Relaxed structures: CrGa2Sb2

Films of CrGa2Sb2 with (010) faces were cut to different thicknesses. Each has the bulk's composition, and bare surfaces. The in-plane lattice was held at the bulk's, and all atoms relaxed.

CrGa2Sb2 (Ibam), spin-polarized, relaxed in r2SCAN (VASP):
{"group": "Ibam", "cell": {"a": 5.978, "b": 11.768, "c": 5.881}, "sites": [["Cr", "4a", 0, 0, 0.25], ["Ga", "8j", 0.2315, 0.3707, 0.5], ["Sb", "8j", 0.2249, 0.3633, 0]]}

The (010) surface of CrGa2Sb2 (Ibam), 5.8 Å film, spin-polarized, relaxed in PBEsol (our DFT code):
10
Lattice="5.8234 0 0 0 5.912 0 0 0 16.1859" pbc="T T F"
Sb 2.912 1.497 6.254
Sb 0 4.415 6.254
Ga 0 1.091 7.107
Ga 2.912 4.821 7.107
Cr 1.456 2.956 8.093
Cr 4.368 2.956 8.093
Ga 2.912 1.091 9.079
Ga 0 4.821 9.079
Sb 0 1.497 9.931
Sb 2.912 4.415 9.931

The (010) surface of CrGa2Sb2 (Ibam), 5.8 Å film, spin-polarized, relaxed in r2SCAN (VASP):
10
Lattice="5.8801 0 0 0 5.9783 0 0 0 16.1859" pbc="T T F"
Sb 2.94 1.467 6.242
Sb 0 4.511 6.242
Ga 0 1.112 7.097
Ga 2.94 4.866 7.097
Cr 1.47 2.989 8.093
Cr 4.41 2.989 8.093
Ga 2.94 1.112 9.089
Ga 0 4.866 9.089
Sb 0 1.467 9.944
Sb 2.94 4.511 9.944

The (010) surface of CrGa2Sb2 (Ibam), 11.7 Å film, spin-polarized, relaxed in PBEsol (our DFT code):
20
Lattice="5.8234 0 0 0 5.912 0 0 0 22.0148" pbc="T T F"
Sb 2.912 1.51 6.207
Sb 0 4.402 6.207
Ga 0 1.087 6.988
Ga 2.912 4.825 6.988
Cr 1.456 2.956 8.023
Cr 4.368 2.956 8.023
Ga 2.912 1.18 9.213
Ga 0 4.732 9.213
Sb 0 1.488 9.806
Sb 2.912 4.424 9.806
Sb 2.912 1.468 12.209
Sb 0 4.444 12.209
Ga 0 1.776 12.802
Ga 2.912 4.136 12.802
Cr 1.456 0 13.992
Cr 4.368 0 13.992
Ga 2.912 1.869 15.027
Ga 0 4.043 15.027
Sb 0 1.446 15.808
Sb 2.912 4.466 15.808

The (010) surface of CrGa2Sb2 (Ibam), 11.7 Å film, spin-polarized, relaxed in r2SCAN (VASP):
20
Lattice="5.8801 0 0 0 5.9783 0 0 0 22.0148" pbc="T T F"
Sb 2.94 1.494 6.173
Sb 0 4.485 6.173
Ga 0 1.107 6.927
Ga 2.94 4.871 6.927
Cr 1.47 2.989 8.003
Cr 4.41 2.989 8.003
Ga 2.94 1.258 9.306
Ga 0 4.72 9.306
Sb 0 1.43 9.758
Sb 2.94 4.548 9.758
Sb 2.94 1.559 12.257
Sb 0 4.419 12.257
Ga 0 1.731 12.709
Ga 2.94 4.247 12.709
Cr 1.47 0 14.012
Cr 4.41 0 14.012
Ga 2.94 1.882 15.088
Ga 0 4.096 15.088
Sb 0 1.496 15.842
Sb 2.94 4.483 15.842

The (010) surface of CrGa2Sb2 (Ibam), 17.5 Å film, spin-polarized, relaxed in PBEsol (our DFT code):
30
Lattice="5.8234 0 0 0 5.912 0 0 0 27.8438" pbc="T T F"
Sb 2.912 1.507 6.225
Sb 0 4.405 6.225
Ga 0 1.101 6.952
Ga 2.912 4.811 6.952
Cr 1.456 2.956 8.026
Cr 4.368 2.956 8.026
Ga 2.912 1.246 9.322
Ga 0 4.666 9.322
Sb 0 1.448 9.766
Sb 2.912 4.464 9.766
Sb 2.912 1.517 12.222
Sb 0 4.395 12.222
Ga 0 1.705 12.593
Ga 2.912 4.207 12.593
Cr 1.456 0 13.922
Cr 4.368 0 13.922
Ga 2.912 1.705 15.251
Ga 0 4.207 15.251
Sb 0 1.517 15.622
Sb 2.912 4.395 15.622
Sb 2.912 1.448 18.078
Sb 0 4.464 18.078
Ga 0 1.246 18.522
Ga 2.912 4.666 18.522
Cr 1.456 2.956 19.818
Cr 4.368 2.956 19.818
Ga 2.912 1.101 20.891
Ga 0 4.811 20.891
Sb 0 1.507 21.618
Sb 2.912 4.405 21.618

The (010) surface of CrGa2Sb2 (Ibam), 17.5 Å film, spin-polarized, relaxed in r2SCAN (VASP):
30
Lattice="5.8801 0 0 0 5.9783 0 0 0 27.8438" pbc="T T F"
Sb 2.94 1.497 6.155
Sb 0 4.482 6.155
Ga 0 1.116 6.868
Ga 2.94 4.863 6.868
Cr 1.47 2.989 7.982
Cr 4.41 2.989 7.982
Ga 2.94 1.333 9.411
Ga 0 4.645 9.411
Sb 0 1.386 9.693
Sb 2.94 4.592 9.693
Sb 2.94 1.603 12.255
Sb 0 4.375 12.255
Ga 0 1.669 12.492
Ga 2.94 4.309 12.492
Cr 1.47 0 13.922
Cr 4.41 0 13.922
Ga 2.94 1.669 15.352
Ga 0 4.309 15.352
Sb 0 1.603 15.589
Sb 2.94 4.375 15.589
Sb 2.94 1.386 18.15
Sb 0 4.592 18.15
Ga 0 1.333 18.433
Ga 2.94 4.645 18.433
Cr 1.47 2.989 19.861
Cr 4.41 2.989 19.861
Ga 2.94 1.116 20.975
Ga 0 4.863 20.975
Sb 0 1.497 21.689
Sb 2.94 4.482 21.689
